Relaxed structures: YbPt2B

One point defect at a time was put into YbPt2B: B vacancy; Yb vacancy. The perfect cell has 36 atoms. Its lattice was held, and the atoms relaxed.

A neutral B vacancy in YbPt2B (P6222), 36-atom cell, relaxed in r2SCAN:
{"group": "C2", "cell": {"a": 16.167, "b": 9.334, "c": 9.369, "beta": 125.11}, "sites": [["B", "4c", 0.0264, 0.2469, 0.8293], ["B", "4c", 0.1403, 0.7505, 0.169], ["B", "4c", 0.1677, 0.5, 0.4993], ["B", "4c", 0.1928, 0.7524, 0.8272], ["Pt", "2a", 0, 0.1489, 0], ["Pt", "2a", 0, 0.85, 0], ["Pt", "4c", 0.0192, 0.4257, 0.3332], ["Pt", "4c", 0.032, 0.0712, 0.3405], ["Pt", "4c", 0.1293, 0.5741, 0.6651], ["Pt", "4c", 0.1403, 0.9289, 0.6608], ["Pt", "4c", 0.1655, 0.6497, 0.9967], ["Pt", "4c", 0.1671, 0.3505, 0.0012], ["Pt", "4c", 0.183, 0.9287, 0.3335], ["Pt", "4c", 0.2058, 0.5718, 0.3324], ["Yb", "2a", 0, 0.4998, 0], ["Yb", "4c", 0.0284, 0.751, 0.3348], ["Yb", "4c", 0.1387, 0.2499, 0.667], ["Yb", "4c", 0.1658, 0.0001, 0.9963], ["Yb", "4c", 0.1936, 0.2493, 0.3327]]}

A neutral B vacancy in YbPt2B (P6222), 36-atom cell, relaxed in PBEsol:
{"group": "C2", "cell": {"a": 16.064, "b": 9.275, "c": 9.303, "beta": 125.14}, "sites": [["B", "4c", 0.0272, 0.2471, 0.8308], ["B", "4c", 0.1408, 0.7502, 0.1699], ["B", "4c", 0.1679, 0.4998, 0.4985], ["B", "4c", 0.1922, 0.7528, 0.8255], ["Pt", "2a", 0, 0.1464, 0], ["Pt", "2a", 0, 0.85, 0], ["Pt", "4c", 0.0185, 0.426, 0.3324], ["Pt", "4c", 0.0311, 0.0704, 0.3391], ["Pt", "4c", 0.1284, 0.5735, 0.6641], ["Pt", "4c", 0.1376, 0.9306, 0.6591], ["Pt", "4c", 0.1654, 0.6492, 0.9962], ["Pt", "4c", 0.1678, 0.3523, 0.0031], ["Pt", "4c", 0.182, 0.9298, 0.3332], ["Pt", "4c", 0.2072, 0.57, 0.3318], ["Yb", "2a", 0, 0.4996, 0], ["Yb", "4c", 0.0287, 0.7502, 0.3342], ["Yb", "4c", 0.139, 0.2506, 0.6674], ["Yb", "4c", 0.1661, 0.0002, 0.9973], ["Yb", "4c", 0.1939, 0.2492, 0.3335]]}

A neutral Yb vacancy in YbPt2B (P6222), 36-atom cell, relaxed in r2SCAN:
{"group": "C2", "cell": {"a": 16.167, "b": 9.334, "c": 9.369, "beta": 125.11}, "sites": [["B", "2b", 0, 0.6612, 0.5], ["B", "4c", 0.0266, 0.9145, 0.8312], ["B", "4c", 0.1388, 0.4193, 0.168], ["B", "4c", 0.165, 0.1693, 0.498], ["B", "4c", 0.1999, 0.4161, 0.85], ["Pt", "2a", 0, 0.522, 0], ["Pt", "2a", 0, 0.8128, 0], ["Pt", "4c", 0.0182, 0.0905, 0.3345], ["Pt", "4c", 0.0365, 0.7372, 0.3339], ["Pt", "4c", 0.1309, 0.2451, 0.6696], ["Pt", "4c", 0.149, 0.5867, 0.6692], ["Pt", "4c", 0.1593, 0.3114, 0.9977], ["Pt", "4c", 0.161, 0.0211, 0.0031], ["Pt", "4c", 0.1865, 0.5955, 0.3343], ["Pt", "4c", 0.2056, 0.2448, 0.3356], ["Yb", "4c", 0.0288, 0.4117, 0.3285], ["Yb", "4c", 0.139, 0.9167, 0.6689], ["Yb", "4c", 0.1685, 0.6667, 0.9998], ["Yb", "4c", 0.1901, 0.9221, 0.3298]]}

A neutral Yb vacancy in YbPt2B (P6222), 36-atom cell, relaxed in PBEsol:
{"group": "C2", "cell": {"a": 16.064, "b": 9.275, "c": 9.303, "beta": 125.14}, "sites": [["B", "2b", 0, 0.3277, 0.5], ["B", "4c", 0.0264, 0.5812, 0.8307], ["B", "4c", 0.1389, 0.0859, 0.1681], ["B", "4c", 0.1648, 0.8361, 0.4972], ["B", "4c", 0.2001, 0.0828, 0.8502], ["Pt", "2a", 0, 0.1898, 0], ["Pt", "2a", 0, 0.4788, 0], ["Pt", "4c", 0.0172, 0.7584, 0.334], ["Pt", "4c", 0.037, 0.4034, 0.334], ["Pt", "4c", 0.1301, 0.9117, 0.6688], ["Pt", "4c", 0.1496, 0.2537, 0.6688], ["Pt", "4c", 0.1585, 0.9772, 0.9967], ["Pt", "4c", 0.1606, 0.6886, 0.004], ["Pt", "4c", 0.1862, 0.2626, 0.3345], ["Pt", "4c", 0.2059, 0.9099, 0.3345], ["Yb", "4c", 0.029, 0.0791, 0.329], ["Yb", "4c", 0.1392, 0.5834, 0.6694], ["Yb", "4c", 0.1688, 0.3333, 0.9999], ["Yb", "4c", 0.1904, 0.5879, 0.3309]]}
